Crystal record: LuScCu2O2Te2 (P4mm)

LuScCu2O2Te2 was derived from LuScCu2O2Se2 (P4mm) by replacing Se by Te.

Structure relaxed by HSE06 in our DFT code. Relaxed separately: r2SCAN (our DFT code) and PBEsol+U+D3(BJ)-ATM (our DFT code; an effective U of 5 eV on Cu d (orthogonalised atomic orbitals)).

Computing times, on virtual CPUs of a shared AMD EPYC server
Method | k-points | One run
HSE06 (our DFT code) | 6×6×3 | 78 s on 2 CPUs
r2SCAN (our DFT code) | 6×6×3 | 51 s on 1 CPU
PBEsol+U+D3(BJ)-ATM (our DFT code) | 6×6×3 | 15 s on 1 CPU
rSCAN (GPAW) | 6×6×3 | not given
B1WC (VASP) | 4×4×2 | not given
One run is the wall time to compute the 8-atom cell from scratch, at fixed geometry with those k-points, plus any analysis of its bands, orbitals and charges, which differs between methods.

Spin-orbit coupling is left out of the properties listed below, though the crystal holds Te.

Property | Method and value
Band gap (eV) | HSE06 gives 1.25, r2SCAN gives 0.74, PBEsol+U+D3(BJ)-ATM gives 0.76
Formation energy (eV/atom) | HSE06 gives −1.895, r2SCAN gives −1.891
Volume per atom (Å³) | HSE06 gives 17.52, r2SCAN gives 17.39, PBEsol+U+D3(BJ)-ATM gives 16.40
Mean static permittivity | PBEsol+U+D3(BJ)-ATM gives 21.1
Bulk modulus (GPa) | PBEsol+U+D3(BJ)-ATM gives 97
Harmonic-mean electron mass (m_e) | r2SCAN gives 1.445, PBEsol+U+D3(BJ)-ATM gives 1.693

In HSE06 the gap is indirect. TASK in the program GPAW has no result, as it didn't converge within the allowed steps.

At 0 K, HSE06 finds no imaginary vibration at the zone centre, though the machine-learned potential MACE-MPA-0 finds almost no stiffness against one strain.

The crystal is tetragonal (P4mm). Its primitive cell in fractional coordinates:
a, b, c = 3.864, 3.864, 9.388 Å; α, β, γ = 90°, 90°, 90°
O 0.5 0 0.8699
O 0 0.5 0.8699
Sc 0.5 0.5 0.775
Cu 0.5 0 0.3785
Cu 0 0.5 0.3785
Te 0 0 0.5716
Te 0.5 0.5 0.1812
Lu 0 0 0.9855